Relaxed structures: InGa3AsSb3

Films of InGa3AsSb3 with (11-20) faces were cut to different thicknesses. Each has the bulk's composition, and bare surfaces. Indices refer to the conventional cell of the ordered crystal (R3m). The in-plane lattice was held at the bulk's, and all atoms relaxed.

InGa3AsSb3 (R3m), relaxed in r2SCAN+D3(BJ)-ATM:
{"group": "R3m", "cell": {"a": 4.314, "c": 42.448}, "sites": [["As", "3a", 0, 0, 0.3135], ["Ga", "3a", 0, 0, 0.2557], ["Ga", "3a", 0, 0, 0.7465], ["Ga", "3a", 0, 0, 0.9966], ["In", "3a", 0, 0, 0.502], ["Sb", "3a", 0, 0, 0.0591], ["Sb", "3a", 0, 0, 0.5681], ["Sb", "3a", 0, 0, 0.8085]]}

The (11-20) surface of InGa3AsSb3 (R3m), 4.3 Å film, relaxed in r2SCAN:
16
Lattice="14.4244 0.0001 0 -1.3016 7.3911 0 0 0 15.1581" pbc="T T F"
Sb 7.465 5.281 5.985
Sb 11.327 3.316 6.235
Sb 3.199 7.273 6.184
As 0.731 1.608 6.548
Ga 9.826 5.282 7.174
In 5.833 7.211 7.246
Ga 13.731 3.433 7.323
Ga 3.007 1.705 7.382
Ga 2.356 5.4 7.776
Ga 13.081 7.129 7.835
In 6.484 3.515 7.912
Ga 10.477 1.586 7.984
As 0.08 5.304 8.61
Sb 10.676 7.012 8.924
Sb 3.85 3.578 8.974
Sb 8.116 1.585 9.173

The (11-20) surface of InGa3AsSb3 (R3m), 4.3 Å film, relaxed in PBEsol:
16
Lattice="14.3644 -0.0008 0 -1.2967 7.3632 0 0 0 15.1581" pbc="T T F"
Sb 7.436 5.264 5.991
Sb 11.28 3.321 6.221
Sb 3.19 7.243 6.179
As 0.729 1.599 6.519
Ga 9.782 5.264 7.198
Ga 13.674 3.418 7.326
In 5.803 7.173 7.261
Ga 2.995 1.69 7.388
Ga 2.347 5.372 7.77
Ga 13.026 7.1 7.832
In 6.452 3.491 7.898
Ga 10.43 1.583 7.961
As 0.08 5.281 8.639
Sb 10.632 7.002 8.937
Sb 3.839 3.561 8.979
Sb 8.084 1.583 9.167

The (11-20) surface of InGa3AsSb3 (R3m), 6.5 Å film, relaxed in r2SCAN:
24
Lattice="14.4244 0.0001 0 -1.3016 7.3911 0 0 0 17.3162" pbc="T T F"
Sb 7.377 5.001 6.024
Sb 11.301 3.211 6.236
Sb 3 6.874 6.232
As 0.601 1.433 6.493
In 5.772 7.186 6.755
Ga 9.854 5.332 6.864
Ga 2.971 1.632 6.97
Ga 13.793 3.492 7.063
Ga 0.188 0.21 8.658
Sb 8.123 1.593 8.658
Ga 10.763 2.13 8.658
Sb 3.885 3.464 8.658
In 6.713 4.039 8.658
As 0.053 5.281 8.658
Ga 2.509 5.782 8.658
Sb 10.665 7.112 8.658
Ga 2.971 1.632 10.346
Ga 13.793 3.492 10.253
Ga 9.854 5.332 10.452
In 5.772 7.186 10.561
As 0.601 1.433 10.823
Sb 11.301 3.211 11.08
Sb 3 6.874 11.084
Sb 7.377 5.001 11.292

The (11-20) surface of InGa3AsSb3 (R3m), 6.5 Å film, relaxed in PBEsol:
24
Lattice="14.3644 -0.0008 0 -1.2967 7.3632 0 0 0 17.3162" pbc="T T F"
Sb 7.345 4.964 6.034
Sb 11.245 3.195 6.233
Sb 2.989 6.838 6.236
As 0.59 1.418 6.481
In 5.748 7.137 6.792
Ga 9.809 5.309 6.896
Ga 2.959 1.618 6.995
Ga 13.727 3.471 7.084
Ga 0.206 0.234 8.658
Sb 8.098 1.594 8.658
Ga 10.734 2.161 8.658
Sb 3.871 3.462 8.658
In 6.691 4.042 8.658
As 0.049 5.27 8.658
Ga 2.503 5.784 8.658
Sb 10.626 7.105 8.658
Ga 13.727 3.471 10.232
Ga 2.959 1.618 10.321
Ga 9.809 5.309 10.42
In 5.748 7.137 10.524
As 0.59 1.418 10.835
Sb 11.245 3.195 11.083
Sb 2.989 6.838 11.08
Sb 7.345 4.964 11.282

The (11-20) surface of InGa3AsSb3 (R3m), 8.6 Å film, relaxed in r2SCAN:
32
Lattice="14.4244 0.0001 0 -1.3016 7.3911 0 0 0 19.4742" pbc="T T F"
Sb 7.419 5.033 5.871
Sb 11.33 3.22 6.225
Sb 2.964 6.865 6.187
As 0.582 1.427 6.59
In 5.731 7.082 6.8
Ga 9.837 5.284 6.925
Ga 2.946 1.571 7.09
Ga 13.761 3.46 7.235
In 6.649 3.902 8.373
Ga 10.666 1.993 8.506
Ga 2.491 5.689 8.542
Ga 0.148 0.122 8.657
Sb 8.057 1.499 8.675
Sb 3.854 3.399 8.722
Sb 10.633 7.041 8.725
As 0.05 5.237 8.765
As 0.701 1.542 10.709
Sb 11.283 3.345 10.749
Ga -0.503 3.818 10.817
Sb 7.406 5.195 10.799
Sb 3.203 7.094 10.752
Ga 3.142 1.994 10.932
Ga 10.015 5.689 10.968
In 7.299 0.207 11.101
Ga 13.11 7.156 12.239
Ga 2.295 5.266 12.384
Ga 10.487 1.589 12.549
In 6.382 3.386 12.675
As -0.069 5.123 12.884
Sb 10.68 6.916 13.25
Sb 3.615 3.17 13.287
Sb 8.069 1.337 13.603

The (11-20) surface of InGa3AsSb3 (R3m), 8.6 Å film, relaxed in PBEsol:
32
Lattice="14.3644 -0.0008 0 -1.2967 7.3632 0 0 0 19.4742" pbc="T T F"
Sb 7.388 5.012 5.875
Sb 11.278 3.208 6.224
Sb 2.956 6.835 6.192
As 0.572 1.416 6.589
In 5.705 7.037 6.841
Ga 9.788 5.26 6.955
Ga 2.935 1.556 7.119
Ga 13.695 3.442 7.261
In 6.624 3.888 8.365
Ga 10.622 1.994 8.5
Ga 2.488 5.675 8.542
Ga 0.151 0.126 8.664
Sb 8.023 1.492 8.695
Sb 3.845 3.391 8.736
Sb 10.587 7.021 8.742
As 0.052 5.227 8.777
As 0.701 1.546 10.698
Sb 11.235 3.339 10.733
Sb 3.197 7.073 10.739
Ga -0.497 3.808 10.81
Sb 7.375 5.174 10.779
Ga 3.137 1.993 10.932
Ga 9.974 5.676 10.974
In 7.272 0.207 11.109
Ga 13.047 7.124 12.213
Ga 2.287 5.237 12.355
Ga 10.437 1.578 12.519
In 6.354 3.355 12.634
As -0.077 5.097 12.885
Sb 3.604 3.154 13.283
Sb 10.63 6.89 13.25
Sb 8.036 1.33 13.599

The (11-20) surface of InGa3AsSb3 (R3m), 10.8 Å film, relaxed in r2SCAN:
40
Lattice="14.4244 0.0001 0 -1.3016 7.3911 0 0 0 21.6323" pbc="T T F"
Sb 7.409 4.967 5.87
Sb 11.338 3.2 6.246
Sb 2.924 6.805 6.216
As 0.546 1.393 6.649
In 5.714 7.036 6.702
Ga 9.833 5.269 6.895
Ga 2.917 1.532 7.067
Ga 13.75 3.446 7.272
In 6.629 3.874 8.397
Sb 8.076 1.493 8.501
Ga 10.69 1.993 8.55
Ga 2.47 5.67 8.602
Sb 3.835 3.379 8.658
Sb 10.642 7.037 8.674
Ga 0.15 0.123 8.753
As 0.038 5.227 8.808
In 7.236 0.155 10.816
As 0.683 1.49 10.816
Ga 3.14 1.944 10.816
Sb 11.283 3.309 10.816
Ga -0.497 3.797 10.816
Sb 7.365 5.146 10.816
Ga 9.959 5.626 10.816
Sb 3.145 7.018 10.816
As 0.038 5.227 12.824
Ga 0.15 0.123 12.879
Sb 3.835 3.379 12.974
Ga 2.47 5.67 13.03
Sb 10.642 7.037 12.959
Sb 8.076 1.493 13.131
Ga 10.69 1.993 13.082
In 6.629 3.874 13.236
Ga 13.75 3.446 14.36
Ga 2.917 1.532 14.565
Ga 9.833 5.269 14.737
In 5.714 7.036 14.931
As 0.546 1.393 14.983
Sb 11.338 3.2 15.387
Sb 2.924 6.805 15.416
Sb 7.409 4.967 15.762

The (11-20) surface of InGa3AsSb3 (R3m), 10.8 Å film, relaxed in PBEsol:
40
Lattice="14.3644 -0.0008 0 -1.2967 7.3632 0 0 0 21.6323" pbc="T T F"
Sb 7.377 4.935 5.888
Sb 2.915 6.772 6.229
Sb 11.282 3.182 6.254
As 0.532 1.382 6.652
In 5.689 6.989 6.742
Ga 9.786 5.243 6.927
Ga 2.905 1.518 7.095
Ga 13.682 3.428 7.301
In 6.602 3.863 8.407
Sb 8.044 1.489 8.511
Ga 10.65 1.995 8.559
Ga 2.464 5.657 8.609
Sb 3.824 3.374 8.669
Sb 10.601 7.017 8.684
Ga 0.157 0.128 8.763
As 0.038 5.217 8.819
In 7.205 0.156 10.816
As 0.682 1.49 10.816
Ga 3.133 1.941 10.816
Sb 11.237 3.3 10.816
Ga -0.492 3.781 10.816
Sb 7.332 5.125 10.816
Ga 9.916 5.607 10.816
Sb 3.135 6.993 10.816
As 0.038 5.217 12.813
Ga 0.157 0.128 12.87
Sb 10.601 7.017 12.948
Sb 3.824 3.374 12.964
Ga 2.464 5.657 13.023
Sb 8.044 1.489 13.121
Ga 10.65 1.995 13.073
In 6.602 3.863 13.225
Ga 13.682 3.428 14.331
Ga 2.905 1.518 14.538
Ga 9.786 5.243 14.705
In 5.689 6.989 14.89
As 0.532 1.382 14.98
Sb 11.282 3.182 15.378
Sb 2.915 6.772 15.403
Sb 7.377 4.935 15.744

The (11-20) surface of InGa3AsSb3 (R3m), 10.8 Å film, relaxed in r2SCAN+D3(BJ)-ATM:
40
Lattice="14.3666 0.0013 0 -1.2958 7.3581 0 0 0 21.6323" pbc="T T F"
Sb 7.379 4.942 5.874
Sb 2.91 6.767 6.222
Sb 11.291 3.184 6.25
As 0.54 1.381 6.656
In 5.691 7.006 6.711
Ga 9.794 5.249 6.903
Ga 2.907 1.524 7.074
Ga 13.695 3.433 7.28
In 6.603 3.862 8.401
Sb 8.045 1.489 8.509
Ga 10.651 1.988 8.557
Ga 2.461 5.646 8.608
Sb 3.822 3.364 8.666
Sb 10.601 7.007 8.682
Ga 0.151 0.121 8.761
As 0.038 5.205 8.817
In 7.205 0.159 10.816
As 0.68 1.485 10.816
Ga 3.128 1.936 10.816
Sb 11.239 3.296 10.816
Ga -0.493 3.778 10.816
Sb 7.335 5.124 10.816
Ga 9.918 5.602 10.816
Sb 3.133 6.987 10.816
As 0.038 5.205 12.815
Ga 0.151 0.121 12.871
Sb 3.822 3.364 12.966
Ga 2.461 5.646 13.024
Sb 10.601 7.007 12.95
Sb 8.045 1.489 13.123
Ga 10.651 1.988 13.076
In 6.603 3.862 13.231
Ga 13.695 3.433 14.352
Ga 2.907 1.524 14.558
Ga 9.794 5.249 14.729
In 5.691 7.006 14.921
As 0.54 1.381 14.976
Sb 11.291 3.184 15.382
Sb 2.91 6.767 15.41
Sb 7.379 4.942 15.758
